Crystal record: Cs2PbGeI2Br4 (I4/mmm)

Cs2PbGeI2Br4 was built from CsGeCl3 (R3m) by replacing 50% of the Ge by Pb in an ordered pattern, then replacing Cl by I, then replacing 66.7% of the I by Br in an ordered pattern.

We optimised the atoms and lattice with plane-wave PBEsol in our DFT code, keeping the symmetry. We then ran the hybrid HSE06@PBE (GPAW) on the result. For comparison we relaxed it with the machine-learned potential PET-OMat-S.

Computing times, on virtual CPUs of a shared Intel Xeon (Granite Rapids) server
Method | k-points | One run
PBEsol (our DFT code) | 4×4×4 | 70 s on 1 CPU
r2SCAN (our DFT code) | 4×4×4 | 4.1 min on 2 CPUs
HSE06@PBE (GPAW) | 2×2×2 | not given
PET-OMat-S | n/a | under 1 s on 1 CPU
One run is the wall time to compute the 10-atom cell from scratch, at fixed geometry with those k-points, plus any analysis of its bands, orbitals and charges, which differs between methods.

A machine-learned potential finds that this structure, once disturbed, distorts and gains at least 10 meV per atom. Spin-orbit coupling is left out of the properties listed below, though the crystal holds I and Pb. The formation energy's elemental references include the Br2 molecule and the I2 molecule.

The crystal is tetragonal (I4/mmm). Its primitive cell in extended XYZ format, in Å:
10
Lattice="-4.2747 4.2747 -5.6759 0.2612 -8.2882 0 -4.0135 -4.0135 5.6759" pbc="T T T"
Br -6.152 -1.952 2.788
Br -6.004 -1.805 -2.888
Br -8.085 -3.885 0.054
Br -4.071 0.128 -0.154
I -6.018 -5.952 2.788
I -6.138 2.195 -2.888
Pb -3.81 -8.16 2.788
Ge -4.071 0.128 -2.888
Cs -3.941 -4.016 -0.05
Cs -8.215 0.259 -0.05

At 0 K, PBEsol finds it unstable, with imaginary vibration at the zone centre (down to 26i cm⁻¹).

Method | Band gap (eV) | Formation energy (eV/atom) | Volume per atom (Å³)
PBEsol | 0.72 | −1.249 | 38.95
HSE06@PBE | 1.22 | n/a | n/a
PET-OMat-S | n/a | −1.238 | 41.97

In PBEsol the gap is direct in this ordered cell; the valence edge is mainly Br p, I p and Ge s; the conduction edge is mainly Pb p and Ge p.